Relaxed structures: BaSrHfZrO6

Shear strain was applied to BaSrHfZrO6 between [001] and [110]. The strain is the decrease of the right angle between them, in hundredths of a radian. Indices refer to the conventional cell of the ordered crystal (P4/nmm). On the tetragonal axes of the simpler crystal in which Zr and Hf aren't told apart, [001] is of the type <001> and [110] is of the type <100>. Only the atoms relaxed in the strained cells.

BaSrHfZrO6 (P4/nmm), +1.5% shear strain between [001] and [110], relaxed in PBEsol (VASP):
{"group": "C2/m", "cell": {"a": 8.287, "b": 8.287, "c": 8.286, "beta": 90.86}, "sites": [["Ba", "4h", 0, 0.25, 0.5], ["Hf", "4i", 0.2494, 0.5, 0.2468], ["O", "4i", 0.0005, 0.5, 0.2432], ["O", "4i", 0.0019, 0, 0.7565], ["O", "4i", 0.2496, 0.5, 0.001], ["O", "4i", 0.25, 0.5, 0.4986], ["O", "8j", 0.248, 0.2512, 0.2433], ["Sr", "4g", 0, 0.2507, 0], ["Zr", "4i", 0.2493, 0, 0.2466]]}

BaSrHfZrO6 (P4/nmm), +3% shear strain between [001] and [110], relaxed in PBEsol (VASP):
{"group": "C2/m", "cell": {"a": 8.288, "b": 8.287, "c": 8.287, "beta": 91.72}, "sites": [["Ba", "4h", 0, 0.2499, 0.5], ["Hf", "4i", 0.2489, 0.5, 0.2469], ["O", "4i", 0, 0.5, 0.2432], ["O", "4i", 0.0024, 0, 0.7562], ["O", "4i", 0.2494, 0.5, 0.001], ["O", "4i", 0.25, 0.5, 0.4986], ["O", "8j", 0.2464, 0.2512, 0.2433], ["Sr", "4g", 0, 0.2511, 0], ["Zr", "4i", 0.2488, 0, 0.2466]]}

BaSrHfZrO6 (P4/nmm), +4.5% shear strain between [001] and [110], relaxed in PBEsol (VASP):
{"group": "C2/m", "cell": {"a": 8.289, "b": 8.287, "c": 8.288, "beta": 92.58}, "sites": [["Ba", "4h", 0, 0.2499, 0.5], ["Hf", "4i", 0.2484, 0.5, 0.2469], ["O", "4i", 0.0005, 0.5, 0.7568], ["O", "4i", 0.0029, 0, 0.7558], ["O", "4i", 0.2491, 0.5, 0.001], ["O", "4i", 0.25, 0.5, 0.4986], ["O", "8j", 0.2448, 0.2512, 0.2432], ["Sr", "4g", 0, 0.2516, 0], ["Zr", "4i", 0.2482, 0, 0.2466]]}
